Crystal record: In5GaAs6 (P31m)

In5GaAs6 was modelled from In5AlN6 (P31m; itself made from InN by substitution) by replacing Al by Ga, then replacing N by As.

Method
We optimised the atoms and lattice with plane-wave r2SCAN in our DFT code, keeping the symmetry. We then ran the hybrid HSEsol (our DFT code) on the result. For comparison we relaxed it with PBEsol (our DFT code).

Computing times, on virtual CPUs of a shared Intel Xeon (Granite Rapids) server
Method | k-points | One run
r2SCAN (our DFT code) | 4×4×4 | 2.8 min on 1 CPU
r2SCAN (VASP) | 4×4×4 | not given
PBEsol (our DFT code) | 4×4×4 | 1.7 min on 1 CPU
mBJ (VASP) | 4×4×4 | not given
HSEsol (our DFT code) | 3×3×2 | 5.7 min on 2 CPUs
One run is the wall time to compute the 12-atom cell from scratch, at fixed geometry with those k-points, plus any analysis of its bands, orbitals and charges, which differs between methods.

Properties
Property | Method and value
Band gap (eV) | r2SCAN gives 0.19, HSEsol gives 0.37, PBEsol gives 0.00
Formation energy (eV/atom) | r2SCAN gives −0.389, PBEsol gives −0.202
Volume per atom (Å³) | r2SCAN gives 27.45, PBEsol gives 27.20
Bulk modulus (GPa) | r2SCAN gives 60, PBEsol gives 57

The r2SCAN gap is so narrow that the bands may be crossed or inverted. mBJ in the program VASP disagrees on the band gap, giving 0.66 eV. The tight-binding model GFN1-xTB has no result, as it failed a test of convergence.

Stability
At 0 K, PBEsol finds no imaginary vibration at the zone centre.

Structure
data_In5GaAs6
_symmetry_space_group_name_H-M 'P31m'
_symmetry_Int_Tables_number 157
_cell_length_a 7.372
_cell_length_b 7.372
_cell_length_c 6.998
_cell_angle_alpha 90
_cell_angle_beta 90
_cell_angle_gamma 120
loop_
_atom_site_label
_atom_site_fract_x
_atom_site_fract_y
_atom_site_fract_z
As1 0 0.6843 0.1179
As2 0 0 0.645
As3 0.3333 0.6667 0.6192
Ga1 0 0 0.9986
In1 0 0.6727 0.4967
In2 0.3333 0.6667 0.9971